Magnetic moments of EuIr4C4 (P42/nmc)

The starting structure is that of TmRh4B4 (P42/nmc), with Tm replaced by Eu, Rh replaced by Ir, and B replaced by C.

Method
VASP relaxed the atoms and the lattice in PBE+U, with PBE PAW potentials (C, Eu, Ir), a 520 eV cutoff, Gaussian smearing of 0.1 eV, U = 6 eV on Eu f and 5×5×4 k-points along the computed cell's own vectors. The spins are collinear and spin–orbit coupling is left out, so no moment has an orbital part. An atom's moment is the part within a sphere round it, so the atoms' moments needn't add up to the cell's. In a test, a search of spin orders like the one below ended with antiparallel spins for three in four known antiferromagnets, and with parallel ones for seven in eight ferromagnets.

Computing times, on virtual CPUs of a shared server
Method | k-points | Work | Runs | Total CPU time
PBE+U (VASP) | 5×5×4 | 1 cell of 18 atoms, relaxed | 21 | 31 h
A total includes any relaxation, mostly from another method's geometry, and further runs for band edges, spin states, other properties or references, whose cells and meshes can differ.

A machine-learned potential finds that the relaxed structure, once disturbed, distorts and gains about 350 meV per atom or more. The atoms moved far, or the cell changed much in shape, as it relaxed. So its bonds may not be those of the starting structure. The PBE+U formation energy is against the pure elements, each relaxed by the same method, and has no fitted corrections. In a test on known compounds, such values lay typically 0.05 eV per atom from measured enthalpies, and over 0.18 in one case of ten.

Structure
The crystal is tetragonal, P42/nmc (No. 137, origin choice 1), with a = 5.092 Å, c = 10.512 Å. These and the sites are of the conventional cell, and the computed one has 18 atoms.

Element | Site | Position | Spin moment in PBE+U (μB)
C | 8g | 0.3541, 0, 0.3375 | 0.00
Eu | 2a | 0, 0, 0 | 6.72
Ir | 8g | 0, 0.2370, 0.3039 | −0.02

Results
Net spin moment of the 18-atom cell: PBE+U gives 13.91 μB
Formation energy: PBE+U gives 0.728 eV/atom
Volume: PBE+U gives 15.14 Å³ per atom

In PBE+U the state given has parallel spins, and no gap or one of under 0.1 eV. Its spins started with sizes of 7 μB on Eu. The crystal was first relaxed from a start with parallel spins, and one other pattern of signs was then tried at that geometry. The first state is the one given. The other had antiparallel spins that cancel, and lay within 1 meV per atom of Eu of it, above or below. So small a difference leaves the true order open. The relaxation kept the symmetry of the atoms and their starting spins. Any distortions of under 0.02 Å were then averaged out.

As the formation energy is positive, the crystal is unstable against its elements in this method.